Relaxed structures: Hf5SSe9

One point defect at a time was put into Hf5SSe9: Se vacancy (site 3 of 9); Se vacancy (site 5 of 9); O interstitial. The perfect cell has 45 atoms. Its lattice was held, and the atoms relaxed.

A neutral Se vacancy (site 3 of 9) in Hf5SSe9 (P3m1), 45-atom cell, relaxed in r2SCAN+D3(BJ):
{"group": "P31m", "cell": {"a": 6.477, "c": 30.871}, "sites": [["Hf", "3c", 0, 0.3333, 0.7962], ["Hf", "3c", 0, "1/3", 0.9984], ["Hf", "3c", 0, 0.3333, 0.1998], ["Hf", "3c", 0, 0.3337, 0.4011], ["Hf", "3c", 0, 0.3851, 0.5995], ["S", "3c", 0, 0.6671, 0.7518], ["Se", "1a", 0, 0, 0.049], ["Se", "1a", 0, 0, 0.2505], ["Se", "1a", 0, 0, 0.4516], ["Se", "1a", 0, 0, 0.8474], ["Se", "2b", "1/3", "2/3", 0.049], ["Se", "2b", "1/3", "2/3", 0.2505], ["Se", "2b", "1/3", "2/3", 0.4521], ["Se", "2b", "1/3", "2/3", 0.6547], ["Se", "2b", "1/3", "2/3", 0.8474], ["Se", "3c", 0, 0.6667, 0.9477], ["Se", "3c", 0, 0.6667, 0.1492], ["Se", "3c", 0, 0.6667, 0.3506], ["Se", "3c", 0, 0.6986, 0.5523]]}

A neutral Se vacancy (site 3 of 9) in Hf5SSe9 (P3m1), 45-atom cell, relaxed in rVV10:
{"group": "P31m", "cell": {"a": 6.552, "c": 30.824}, "sites": [["Hf", "3c", 0, 0.3333, 0.7959], ["Hf", "3c", 0, "1/3", 0.9983], ["Hf", "3c", 0, 0.3333, 0.1998], ["Hf", "3c", 0, 0.3339, 0.4011], ["Hf", "3c", 0, 0.3851, 0.5999], ["S", "3c", 0, 0.6672, 0.751], ["Se", "1a", 0, 0, 0.05], ["Se", "1a", 0, 0, 0.2515], ["Se", "1a", 0, 0, 0.4526], ["Se", "1a", 0, 0, 0.8483], ["Se", "2b", "1/3", "2/3", 0.05], ["Se", "2b", "1/3", "2/3", 0.2515], ["Se", "2b", "1/3", "2/3", 0.4532], ["Se", "2b", "1/3", "2/3", 0.6561], ["Se", "2b", "1/3", "2/3", 0.8483], ["Se", "3c", 0, 0.6667, 0.9466], ["Se", "3c", 0, 0.6667, 0.1481], ["Se", "3c", 0, 0.6668, 0.3496], ["Se", "3c", 0, 0.6981, 0.5515]]}

A neutral Se vacancy (site 3 of 9) in Hf5SSe9 (P3m1), 45-atom cell, relaxed in r2SCAN+D3(BJ)-ATM:
{"group": "P31m", "cell": {"a": 6.486, "c": 31.071}, "sites": [["Hf", "3c", 0, 0.3333, 0.7963], ["Hf", "3c", 0, "1/3", 0.9984], ["Hf", "3c", 0, 0.3333, 0.1999], ["Hf", "3c", 0, 0.3337, 0.4011], ["Hf", "3c", 0, 0.3855, 0.5992], ["S", "3c", 0, 0.6671, 0.7521], ["Se", "1a", 0, 0, 0.0487], ["Se", "1a", 0, 0, 0.2502], ["Se", "1a", 0, 0, 0.4514], ["Se", "1a", 0, 0, 0.8471], ["Se", "2b", "1/3", "2/3", 0.0487], ["Se", "2b", "1/3", "2/3", 0.2502], ["Se", "2b", "1/3", "2/3", 0.4518], ["Se", "2b", "1/3", "2/3", 0.6541], ["Se", "2b", "1/3", "2/3", 0.8471], ["Se", "3c", 0, 0.6667, 0.9482], ["Se", "3c", 0, 0.6667, 0.1496], ["Se", "3c", 0, 0.6667, 0.351], ["Se", "3c", 0, 0.6989, 0.5524]]}

A neutral Se vacancy (site 5 of 9) in Hf5SSe9 (P3m1), 45-atom cell, relaxed in r2SCAN+D3(BJ):
{"group": "P31m", "cell": {"a": 6.477, "c": 30.871}, "sites": [["Hf", "3c", 0, 0.6148, 0.6054], ["Hf", "3c", 0, 0.6663, 0.7961], ["Hf", "3c", 0, 0.6665, 0.4009], ["Hf", "3c", 0, 0.6667, 0.9982], ["Hf", "3c", 0, 0.6667, 0.1996], ["S", "1a", 0, 0, 0.752], ["S", "2b", "1/3", "2/3", 0.7515], ["Se", "1a", 0, 0, 0.1491], ["Se", "1a", 0, 0, 0.3505], ["Se", "1a", 0, 0, 0.9476], ["Se", "2b", "1/3", "2/3", 0.1491], ["Se", "2b", "1/3", "2/3", 0.3505], ["Se", "2b", "1/3", "2/3", 0.5501], ["Se", "2b", "1/3", "2/3", 0.9476], ["Se", "3c", 0, 0.3014, 0.6525], ["Se", "3c", 0, 0.3329, 0.4518], ["Se", "3c", 0, 0.3333, 0.8473], ["Se", "3c", 0, 0.3333, 0.2503], ["Se", "3c", 0, 0.3333, 0.0488]]}

A neutral Se vacancy (site 5 of 9) in Hf5SSe9 (P3m1), 45-atom cell, relaxed in rVV10:
{"group": "P31m", "cell": {"a": 6.552, "c": 30.824}, "sites": [["Hf", "3c", 0, 0.6145, 0.6053], ["Hf", "3c", 0, 0.6661, 0.7958], ["Hf", "3c", 0, 0.6665, 0.401], ["Hf", "3c", 0, 0.6667, 0.9981], ["Hf", "3c", 0, 0.6667, 0.1996], ["S", "1a", 0, 0, 0.7513], ["S", "2b", "1/3", "2/3", 0.7507], ["Se", "1a", 0, 0, 0.1479], ["Se", "1a", 0, 0, 0.3495], ["Se", "1a", 0, 0, 0.9464], ["Se", "2b", "1/3", "2/3", 0.1479], ["Se", "2b", "1/3", "2/3", 0.3495], ["Se", "2b", "1/3", "2/3", 0.549], ["Se", "2b", "1/3", "2/3", 0.9464], ["Se", "3c", 0, 0.3016, 0.6536], ["Se", "3c", 0, 0.3327, 0.4529], ["Se", "3c", 0, 0.3333, 0.8482], ["Se", "3c", 0, 0.3333, 0.2513], ["Se", "3c", 0, 0.3333, 0.0498]]}

A neutral Se vacancy (site 5 of 9) in Hf5SSe9 (P3m1), 45-atom cell, relaxed in r2SCAN+D3(BJ)-ATM:
{"group": "P31m", "cell": {"a": 6.486, "c": 31.071}, "sites": [["Hf", "3c", 0, 0.6147, 0.6054], ["Hf", "3c", 0, 0.6664, 0.796], ["Hf", "3c", 0, 0.6666, 0.401], ["Hf", "3c", 0, 0.6667, 0.9981], ["Hf", "3c", 0, 0.6667, 0.1997], ["S", "1a", 0, 0, 0.7521], ["S", "2b", "1/3", "2/3", 0.7518], ["Se", "1a", 0, 0, 0.1495], ["Se", "1a", 0, 0, 0.351], ["Se", "1a", 0, 0, 0.9478], ["Se", "2b", "1/3", "2/3", 0.1495], ["Se", "2b", "1/3", "2/3", 0.3509], ["Se", "2b", "1/3", "2/3", 0.5506], ["Se", "2b", "1/3", "2/3", 0.9478], ["Se", "3c", 0, 0.3014, 0.6522], ["Se", "3c", 0, 0.3329, 0.4516], ["Se", "3c", 0, 0.3333, 0.8468], ["Se", "3c", 0, 0.3333, 0.25], ["Se", "3c", 0, 0.3333, 0.0483]]}

A neutral O interstitial in Hf5SSe9 (P3m1), 45-atom cell, relaxed in r2SCAN+D3(BJ):
46
Lattice="-5.6096 -3.2387 0 0 6.4774 0 0 0 -30.8708" pbc="T T T"
Hf -5.232 2.932 -30.833
O -1.485 5.238 -30.452
Se -5.582 -1.29 -29.504
Se -3.108 3.18 -29.095
Se -4.122 1.03 -29.017
Se -3.941 -1.781 -25.972
Se -2.059 1.448 -25.977
Se -0.21 4.694 -25.974
Hf -3.936 0.37 -24.396
Hf -0.198 0.372 -24.387
Hf -2.069 3.609 -24.394
S -2.068 -0.71 -23.036
S -3.934 2.526 -23.04
S -0.196 2.532 -23.038
Se -3.781 -1.937 -20.076
Se -1.911 1.301 -20.076
Se -0.041 4.54 -20.076
Hf -3.778 0.219 -18.518
Hf -0.039 0.219 -18.518
Hf -1.908 3.458 -18.518
Se -1.907 -0.862 -16.961
Se -3.777 2.376 -16.961
Se -0.037 2.376 -16.961
Se -3.651 -2.06 -13.969
Se -5.521 1.179 -13.969
Se -1.781 1.179 -13.969
Hf -5.519 -3.142 -12.41
Hf -3.649 0.097 -12.41
Hf -1.779 3.336 -12.41
Se -5.517 -0.985 -10.854
Se -1.777 -0.985 -10.854
Se -3.647 2.254 -10.854
Se -5.394 1.059 -7.863
Se -1.656 1.058 -7.862
Se -3.525 4.297 -7.863
Hf -3.521 -0.025 -6.304
Hf -5.393 3.215 -6.304
Hf -1.651 3.217 -6.305
Se -3.519 2.134 -4.754
Se -5.393 -1.106 -4.749
Se -1.652 5.373 -4.741
Se -5.064 0.914 -1.773
Se -1.51 0.966 -1.659
Se -3.558 4.038 -1.745
Hf -1.422 3.276 -0.343
Hf -3.217 -0.353 -0.228

A neutral O interstitial in Hf5SSe9 (P3m1), 45-atom cell, relaxed in rVV10:
46
Lattice="-5.6744 -3.2761 0 0 6.5522 0 0 0 -30.8238" pbc="T T T"
Hf -5.291 2.987 -30.771
O -1.502 5.323 -30.389
Se -0.029 1.965 -29.39
Se -3.171 3.24 -29.012
Se -4.182 1.02 -28.938
Se -3.982 -1.813 -25.959
Se -2.075 1.449 -25.966
Se -0.211 4.737 -25.962
Hf -3.976 0.36 -24.351
Hf -0.195 0.362 -24.341
Hf -2.088 3.636 -24.35
S -2.087 -0.732 -22.98
S -3.974 2.541 -22.984
S -0.193 2.548 -22.983
Se -3.82 -1.97 -20.084
Se -1.929 1.307 -20.084
Se -0.037 4.583 -20.084
Hf -3.817 0.211 -18.497
Hf -0.035 0.211 -18.497
Hf -1.926 3.487 -18.497
Se -1.924 -0.882 -16.911
Se -3.816 2.394 -16.911
Se -0.033 2.394 -16.911
Se -3.693 -2.087 -13.983
Se -5.584 1.189 -13.983
Se -1.801 1.189 -13.983
Hf -5.582 -3.181 -12.395
Hf -3.69 0.095 -12.395
Hf -1.799 3.371 -12.395
Se -5.58 -0.999 -10.809
Se -1.797 -0.999 -10.809
Se -3.689 2.277 -10.809
Se -5.458 1.079 -7.882
Se -1.676 1.078 -7.881
Se -3.567 4.355 -7.882
Hf -3.562 -0.018 -6.293
Hf -5.456 3.26 -6.295
Hf -1.67 3.263 -6.294
Se -5.456 -1.112 -4.709
Se -3.56 2.167 -4.715
Se -1.671 5.443 -4.699
Se -5.129 0.941 -1.8
Se -3.601 4.105 -1.759
Se -1.523 1.009 -1.697
Hf -1.432 3.337 -0.328
Hf -3.239 -0.32 -0.242

A neutral O interstitial in Hf5SSe9 (P3m1), 45-atom cell, relaxed in r2SCAN+D3(BJ)-ATM:
46
Lattice="-5.617 -3.243 0 0 6.486 0 0 0 -31.0714" pbc="T T T"
Hf -5.24 2.932 -31.036
O -1.488 5.241 -30.658
Se -5.587 -1.294 -29.711
Se -3.113 3.18 -29.296
Se -4.127 1.03 -29.218
Se -3.946 -1.782 -26.13
Se -2.062 1.452 -26.134
Se -0.208 4.702 -26.131
Hf -3.941 0.373 -24.553
Hf -2.071 3.616 -24.551
Hf -0.197 0.375 -24.545
S -2.07 -0.709 -23.195
S -3.939 2.532 -23.198
S -0.196 2.537 -23.196
Se -3.786 -1.939 -20.195
Se -1.914 1.304 -20.195
Se -0.041 4.547 -20.195
Hf -3.784 0.221 -18.637
Hf -0.039 0.221 -18.637
Hf -1.912 3.464 -18.637
Se -1.91 -0.862 -17.081
Se -3.783 2.381 -17.081
Se -0.038 2.381 -17.081
Se -3.656 -2.063 -14.049
Se -5.528 1.18 -14.049
Se -1.783 1.18 -14.049
Hf -5.526 -3.145 -12.491
Hf -3.654 0.098 -12.491
Hf -1.781 3.341 -12.491
Se -5.525 -0.985 -10.935
Se -1.78 -0.985 -10.935
Se -3.652 2.258 -10.935
Se -5.401 1.059 -7.904
Se -1.657 1.058 -7.904
Se -3.529 4.302 -7.904
Hf -3.525 -0.025 -6.345
Hf -5.399 3.219 -6.346
Hf -1.652 3.221 -6.347
Se -5.399 -1.108 -4.79
Se -3.523 2.136 -4.795
Se -1.654 5.379 -4.783
Se -5.07 0.912 -1.775
Se -1.513 0.964 -1.66
Se -3.563 4.039 -1.748
Hf -1.424 3.279 -0.346
Hf -3.222 -0.358 -0.23
